NaLaRuTaO6 (F-43m)

NaLaRuTaO6 was derived from KLaFeNbO6 (F-43m) by replacing Nb by Ta, then replacing K by Na, then replacing Fe by Ru.

How was it computed?
VASP relaxed the cell in PBEsol, with PBE PAW potentials (O, Na_pv, Ru_pv, La, Ta_pv), a 520 eV cutoff, Gaussian smearing of 0.1 eV. A copy was also relaxed with the machine-learned potential CHGNet 0.3.0.

Computing times, on virtual CPUs of a shared server
Method | k-points | One run
PBEsol (VASP) | 7×7×7 | 3.3 min on 2 CPUs
revTPSS (VASP) | 7×7×7 | 13 min on 2 CPUs
CHGNet 0.3.0 | n/a | under 1 s on 1 CPU
One run is the wall time to compute the 10-atom cell from scratch, at fixed geometry with those k-points, plus any analysis of its bands, orbitals and charges, which differs between methods.

A machine-learned potential finds that this structure, once disturbed, distorts and gains at least 34 meV per atom. PBEsol often misses the gap of magnetic compounds like this one. The density of states is a broadened average over interpolated bands, and can be 20% or more from the value at the Fermi level itself. Bulk NaLaRuTaO6 was computed with parallel spins. At its relaxed geometry under PBEsol, one antiparallel start ends about 25 meV per magnetic atom higher, and no other order was tried.

Where are the atoms?
The crystal is cubic (F-43m). Its primitive cell in JSON:
{"lattice_angstrom": [[0.0, 3.9285, 3.9285], [3.9285, 0.0, 3.9285], [3.9285, 3.9285, 0.0]], "species": ["O", "O", "O", "O", "O", "O", "Na", "Ru", "Ta", "La"], "fractional": [[0.7495, 0.2505, 0.2505], [0.2505, 0.7495, 0.7495], [0.2505, 0.7495, 0.2505], [0.7495, 0.2505, 0.7495], [0.2505, 0.2505, 0.7495], [0.7495, 0.7495, 0.2505], [0.75, 0.75, 0.75], [0.0, 0.0, 0.0], [0.5, 0.5, 0.5], [0.25, 0.25, 0.25]]}

What does the calculation predict?
Property | Method and value
Formation energy (eV/atom) | PBEsol gives −2.431
Spin moment per atom (μB) | PBEsol gives 0.06
Volume per atom (Å³) | PBEsol gives 12.13, CHGNet 0.3.0 gives 12.70
Density of states at E_F (states/eV per atom) | PBEsol gives 0.39

It has no band gap in PBEsol, and the states at the Fermi level are mainly Ru d and O p. With 9×9×9 k-points in place of 7×7×7, PBEsol gives a density of states at E_F of 0.35 states/eV per atom.

What is known of its stability?
At 0 K, CHGNet 0.3.0 finds it unstable, with imaginary vibration at the zone centre (down to 227i cm⁻¹).